Relaxed structures: Ti3Nb2VN6

In Ti3Nb2VN6, one Nb atom in 8 (site 1 of 2) was replaced by Sb, W or Bi. All runs used one cell of 48 atoms, in which the atoms and the lattice relaxed.

Ti3Nb2VN6 (Pmm2), relaxed in r2SCAN:
{"group": "Pmm2", "cell": {"a": 3.014, "b": 4.277, "c": 9.109}, "sites": [["N", "1a", 0, 0, 0.3436], ["N", "1a", 0, 0, 0.6685], ["N", "1a", 0, 0, 0.9909], ["N", "1d", 0.5, 0.5, 0.1677], ["N", "1d", 0.5, 0.5, 0.4884], ["N", "1d", 0.5, 0.5, 0.8371], ["Nb", "1b", 0, 0.5, 0.6588], ["Nb", "1c", 0.5, 0, 0.166], ["Ti", "1b", 0, 0.5, 0.0022], ["Ti", "1b", 0, 0.5, 0.3344], ["Ti", "1c", 0.5, 0, 0.8329], ["V", "1c", 0.5, 0, 0.5094]]}

Ti3Nb2VN6 (Pmm2), relaxed in PBEsol:
{"group": "Pmm2", "cell": {"a": 2.994, "b": 4.252, "c": 9.035}, "sites": [["N", "1b", 0, 0.5, 0.3443], ["N", "1b", 0, 0.5, 0.667], ["N", "1b", 0, 0.5, 0.9916], ["N", "1c", 0.5, 0, 0.1676], ["N", "1c", 0.5, 0, 0.4893], ["N", "1c", 0.5, 0, 0.8375], ["Nb", "1a", 0, 0, 0.6604], ["Nb", "1d", 0.5, 0.5, 0.1665], ["Ti", "1a", 0, 0, 0.0018], ["Ti", "1a", 0, 0, 0.3337], ["Ti", "1d", 0.5, 0.5, 0.8326], ["V", "1d", 0.5, 0.5, 0.5077]]}

Ti3Nb2VN6 (Pmm2), relaxed in r2SCAN+D3(BJ)-ATM:
{"group": "Pmm2", "cell": {"a": 3.007, "b": 4.268, "c": 9.09}, "sites": [["N", "1b", 0, 0.5, 0.3437], ["N", "1b", 0, 0.5, 0.6684], ["N", "1b", 0, 0.5, 0.9908], ["N", "1c", 0.5, 0, 0.1678], ["N", "1c", 0.5, 0, 0.4884], ["N", "1c", 0.5, 0, 0.8374], ["Nb", "1a", 0, 0, 0.659], ["Nb", "1d", 0.5, 0.5, 0.166], ["Ti", "1a", 0, 0, 0.0021], ["Ti", "1a", 0, 0, 0.3344], ["Ti", "1d", 0.5, 0.5, 0.8328], ["V", "1d", 0.5, 0.5, 0.5092]]}

Sb substituting for Nb (site 1 of 2) in Ti3Nb2VN6 (Pmm2), 1 in 8, relaxed in r2SCAN:
{"group": "Fmm2", "cell": {"a": 8.596, "b": 12.157, "c": 18.193}, "sites": [["N", "8b", 0.25, 0.25, 0.1272], ["N", "8b", 0.25, 0.25, 0.2916], ["N", "8b", 0.25, 0.25, 0.4573], ["N", "8c", 0, 0.1157, 0.7018], ["N", "8c", 0, 0.1238, 0.8804], ["N", "8c", 0, 0.124, 0.3756], ["N", "8c", 0, 0.1244, 0.2063], ["N", "8c", 0, 0.1302, 0.5407], ["N", "8c", 0, 0.1302, 0.043], ["N", "8d", 0.2456, 0, 0.2924], ["N", "8d", 0.2472, 0, 0.1315], ["N", "8d", 0.2499, 0, 0.9546], ["Nb", "4a", 0, 0, 0.7936], ["Nb", "8c", 0, 0.2429, 0.7888], ["Nb", "16e", 0.2474, 0.1198, 0.544], ["Sb", "4a", 0, 0, 0.2896], ["Ti", "4a", 0, 0, 0.4642], ["Ti", "4a", 0, 0, 0.962], ["Ti", "8c", 0, 0.2454, 0.9596], ["Ti", "16e", 0.2377, 0.1289, 0.7065], ["Ti", "16e", 0.2395, 0.1271, 0.8759], ["V", "4a", 0, 0, 0.113], ["V", "4a", 0, 0, 0.6145], ["V", "8c", 0, 0.2417, 0.6279]]}

Sb substituting for Nb (site 1 of 2) in Ti3Nb2VN6 (Pmm2), 1 in 8, relaxed in PBEsol:
{"group": "Fmm2", "cell": {"a": 8.546, "b": 12.079, "c": 18.069}, "sites": [["N", "8b", 0.25, 0.25, 0.1273], ["N", "8b", 0.25, 0.25, 0.2916], ["N", "8b", 0.25, 0.25, 0.4574], ["N", "8c", 0, 0.1164, 0.7021], ["N", "8c", 0, 0.1237, 0.88], ["N", "8c", 0, 0.1251, 0.3767], ["N", "8c", 0, 0.1257, 0.2042], ["N", "8c", 0, 0.1288, 0.5411], ["N", "8c", 0, 0.1297, 0.0437], ["N", "8d", 0.2477, 0, 0.2924], ["N", "8d", 0.2477, 0, 0.1308], ["N", "8d", 0.25, 0, 0.455], ["Nb", "4a", 0, 0, 0.7935], ["Nb", "8c", 0, 0.2436, 0.7893], ["Nb", "16e", 0.2482, 0.1215, 0.5437], ["Sb", "4a", 0, 0, 0.2895], ["Ti", "4a", 0, 0, 0.4638], ["Ti", "4a", 0, 0, 0.9614], ["Ti", "8c", 0, 0.2459, 0.9595], ["Ti", "16e", 0.239, 0.1288, 0.7066], ["Ti", "16e", 0.2405, 0.1276, 0.8761], ["V", "4a", 0, 0, 0.1138], ["V", "4a", 0, 0, 0.616], ["V", "8c", 0, 0.2413, 0.6272]]}

Sb substituting for Nb (site 1 of 2) in Ti3Nb2VN6 (Pmm2), 1 in 8, relaxed in r2SCAN+D3(BJ)-ATM:
{"group": "Fmm2", "cell": {"a": 8.577, "b": 12.132, "c": 18.15}, "sites": [["N", "8b", 0.25, 0.25, 0.1272], ["N", "8b", 0.25, 0.25, 0.2917], ["N", "8b", 0.25, 0.25, 0.4573], ["N", "8c", 0, 0.1156, 0.7018], ["N", "8c", 0, 0.1238, 0.8804], ["N", "8c", 0, 0.1238, 0.3755], ["N", "8c", 0, 0.1242, 0.2062], ["N", "8c", 0, 0.1302, 0.0431], ["N", "8c", 0, 0.1303, 0.5408], ["N", "8d", 0.2455, 0, 0.2924], ["N", "8d", 0.2472, 0, 0.1315], ["N", "8d", 0.25, 0, 0.9545], ["Nb", "4a", 0, 0, 0.7936], ["Nb", "8c", 0, 0.2429, 0.7886], ["Nb", "16e", 0.2474, 0.1199, 0.5439], ["Sb", "4a", 0, 0, 0.2898], ["Ti", "4a", 0, 0, 0.4643], ["Ti", "4a", 0, 0, 0.9622], ["Ti", "8c", 0, 0.2455, 0.9596], ["Ti", "16e", 0.2381, 0.1289, 0.7065], ["Ti", "16e", 0.2395, 0.1272, 0.8759], ["V", "4a", 0, 0, 0.1132], ["V", "4a", 0, 0, 0.6145], ["V", "8c", 0, 0.2419, 0.6279]]}

W substituting for Nb (site 1 of 2) in Ti3Nb2VN6 (Pmm2), 1 in 8, spin-polarized, relaxed in r2SCAN:
{"group": "Fmm2", "cell": {"a": 8.575, "b": 12.072, "c": 18.25}, "sites": [["N", "8b", 0.25, 0.25, 0.1316], ["N", "8b", 0.25, 0.25, 0.291], ["N", "8b", 0.25, 0.25, 0.4531], ["N", "8c", 0, 0.122, 0.5412], ["N", "8c", 0, 0.1233, 0.205], ["N", "8c", 0, 0.1245, 0.7056], ["N", "8c", 0, 0.1255, 0.3789], ["N", "8c", 0, 0.1256, 0.0413], ["N", "8c", 0, 0.126, 0.8792], ["N", "8d", 0.2486, 0, 0.2912], ["N", "8d", 0.249, 0, 0.1279], ["N", "8d", 0.2498, 0, 0.9566], ["Nb", "4a", 0, 0, 0.7929], ["Nb", "8c", 0, 0.2495, 0.2923], ["Nb", "16e", 0.2494, 0.1307, 0.0431], ["Ti", "4a", 0, 0, 0.4557], ["Ti", "4a", 0, 0, 0.9561], ["Ti", "8c", 0, 0.2485, 0.9597], ["Ti", "16e", 0.2447, 0.1244, 0.2079], ["Ti", "16e", 0.2499, 0.1251, 0.8739], ["V", "4a", 0, 0, 0.1214], ["V", "4a", 0, 0, 0.6262], ["V", "8c", 0, 0.2452, 0.6225], ["W", "4a", 0, 0, 0.294]]}

W substituting for Nb (site 1 of 2) in Ti3Nb2VN6 (Pmm2), 1 in 8, spin-polarized, relaxed in PBEsol:
{"group": "Fmm2", "cell": {"a": 8.493, "b": 11.959, "c": 18.073}, "sites": [["N", "8b", 0.25, 0.25, 0.131], ["N", "8b", 0.25, 0.25, 0.2912], ["N", "8b", 0.25, 0.25, 0.4555], ["N", "8c", 0, 0.1216, 0.204], ["N", "8c", 0, 0.1222, 0.5418], ["N", "8c", 0, 0.1246, 0.0412], ["N", "8c", 0, 0.1255, 0.879], ["N", "8c", 0, 0.1259, 0.3791], ["N", "8c", 0, 0.1267, 0.703], ["N", "8d", 0.248, 0, 0.2913], ["N", "8d", 0.2491, 0, 0.1298], ["N", "8d", 0.2498, 0, 0.4565], ["Nb", "4a", 0, 0, 0.791], ["Nb", "8c", 0, 0.2496, 0.2916], ["Nb", "16e", 0.2495, 0.1264, 0.5446], ["Ti", "4a", 0, 0, 0.456], ["Ti", "4a", 0, 0, 0.9581], ["Ti", "8c", 0, 0.2486, 0.9608], ["Ti", "16e", 0.2488, 0.1245, 0.2084], ["Ti", "16e", 0.2499, 0.1247, 0.3738], ["V", "4a", 0, 0, 0.119], ["V", "4a", 0, 0, 0.6247], ["V", "8c", 0, 0.2488, 0.6193], ["W", "4a", 0, 0, 0.2938]]}

W substituting for Nb (site 1 of 2) in Ti3Nb2VN6 (Pmm2), 1 in 8, spin-polarized, relaxed in r2SCAN+D3(BJ)-ATM:
{"group": "Fmm2", "cell": {"a": 8.557, "b": 12.046, "c": 18.209}, "sites": [["N", "8b", 0.25, 0.25, 0.1316], ["N", "8b", 0.25, 0.25, 0.291], ["N", "8b", 0.25, 0.25, 0.4531], ["N", "8c", 0, 0.1218, 0.5412], ["N", "8c", 0, 0.1234, 0.2048], ["N", "8c", 0, 0.1246, 0.7055], ["N", "8c", 0, 0.1254, 0.379], ["N", "8c", 0, 0.1255, 0.0414], ["N", "8c", 0, 0.126, 0.8792], ["N", "8d", 0.2486, 0, 0.2913], ["N", "8d", 0.2492, 0, 0.1279], ["N", "8d", 0.2498, 0, 0.9567], ["Nb", "4a", 0, 0, 0.7928], ["Nb", "8c", 0, 0.2494, 0.2923], ["Nb", "16e", 0.2494, 0.1308, 0.0431], ["Ti", "4a", 0, 0, 0.456], ["Ti", "4a", 0, 0, 0.9563], ["Ti", "8c", 0, 0.2486, 0.9599], ["Ti", "16e", 0.2448, 0.1243, 0.2079], ["Ti", "16e", 0.2498, 0.1251, 0.8739], ["V", "4a", 0, 0, 0.1215], ["V", "4a", 0, 0, 0.626], ["V", "8c", 0, 0.2449, 0.6223], ["W", "4a", 0, 0, 0.2938]]}

Bi substituting for Nb (site 1 of 2) in Ti3Nb2VN6 (Pmm2), 1 in 8, relaxed in r2SCAN:
{"group": "Fmm2", "cell": {"a": 8.623, "b": 12.221, "c": 18.287}, "sites": [["Bi", "4a", 0, 0, 0.2867], ["N", "8b", 0.25, 0.25, 0.1263], ["N", "8b", 0.25, 0.25, 0.2917], ["N", "8b", 0.25, 0.25, 0.4578], ["N", "8c", 0, 0.1143, 0.7025], ["N", "8c", 0, 0.1234, 0.8802], ["N", "8c", 0, 0.1303, 0.5411], ["N", "8c", 0, 0.1307, 0.0434], ["N", "8c", 0, 0.1313, 0.3819], ["N", "8c", 0, 0.1359, 0.1979], ["N", "8d", 0.2403, 0, 0.7942], ["N", "8d", 0.2469, 0, 0.1311], ["N", "8d", 0.2499, 0, 0.4546], ["Nb", "4a", 0, 0, 0.7923], ["Nb", "8c", 0, 0.2428, 0.7889], ["Nb", "16e", 0.2482, 0.1197, 0.5435], ["Ti", "4a", 0, 0, 0.4646], ["Ti", "4a", 0, 0, 0.9637], ["Ti", "8c", 0, 0.247, 0.9599], ["Ti", "16e", 0.2377, 0.1298, 0.706], ["Ti", "16e", 0.2414, 0.1278, 0.8768], ["V", "4a", 0, 0, 0.1106], ["V", "4a", 0, 0, 0.6127], ["V", "8c", 0, 0.2388, 0.6307]]}

Bi substituting for Nb (site 1 of 2) in Ti3Nb2VN6 (Pmm2), 1 in 8, relaxed in PBEsol:
{"group": "Fmm2", "cell": {"a": 8.577, "b": 12.122, "c": 18.154}, "sites": [["Bi", "4a", 0, 0, 0.2866], ["N", "8b", 0.25, 0.25, 0.1266], ["N", "8b", 0.25, 0.25, 0.2916], ["N", "8b", 0.25, 0.25, 0.458], ["N", "8c", 0, 0.1157, 0.7029], ["N", "8c", 0, 0.1235, 0.88], ["N", "8c", 0, 0.1278, 0.5409], ["N", "8c", 0, 0.1295, 0.0439], ["N", "8c", 0, 0.131, 0.3819], ["N", "8c", 0, 0.136, 0.1972], ["N", "8d", 0.2405, 0, 0.7937], ["N", "8d", 0.2474, 0, 0.1308], ["N", "8d", 0.25, 0, 0.455], ["Nb", "4a", 0, 0, 0.7931], ["Nb", "8c", 0, 0.2437, 0.7896], ["Nb", "16e", 0.2487, 0.1212, 0.5435], ["Ti", "4a", 0, 0, 0.4634], ["Ti", "4a", 0, 0, 0.9621], ["Ti", "8c", 0, 0.2462, 0.9599], ["Ti", "16e", 0.2386, 0.1294, 0.7062], ["Ti", "16e", 0.2418, 0.1281, 0.8767], ["V", "4a", 0, 0, 0.1122], ["V", "4a", 0, 0, 0.6157], ["V", "8c", 0, 0.2383, 0.6286]]}

Bi substituting for Nb (site 1 of 2) in Ti3Nb2VN6 (Pmm2), 1 in 8, relaxed in r2SCAN+D3(BJ)-ATM:
{"group": "Fmm2", "cell": {"a": 8.606, "b": 12.197, "c": 18.244}, "sites": [["Bi", "4a", 0, 0, 0.2868], ["N", "8b", 0.25, 0.25, 0.1264], ["N", "8b", 0.25, 0.25, 0.2917], ["N", "8b", 0.25, 0.25, 0.4577], ["N", "8c", 0, 0.1143, 0.7023], ["N", "8c", 0, 0.1234, 0.8801], ["N", "8c", 0, 0.1304, 0.5411], ["N", "8c", 0, 0.1308, 0.0435], ["N", "8c", 0, 0.1312, 0.3819], ["N", "8c", 0, 0.1356, 0.1979], ["N", "8d", 0.2404, 0, 0.7943], ["N", "8d", 0.2471, 0, 0.1311], ["N", "8d", 0.2499, 0, 0.4545], ["Nb", "4a", 0, 0, 0.7918], ["Nb", "8c", 0, 0.243, 0.7888], ["Nb", "16e", 0.2484, 0.12, 0.5434], ["Ti", "4a", 0, 0, 0.4646], ["Ti", "4a", 0, 0, 0.9636], ["Ti", "8c", 0, 0.247, 0.9601], ["Ti", "16e", 0.238, 0.1298, 0.7061], ["Ti", "16e", 0.2416, 0.1278, 0.8769], ["V", "4a", 0, 0, 0.1109], ["V", "4a", 0, 0, 0.6126], ["V", "8c", 0, 0.2389, 0.6307]]}
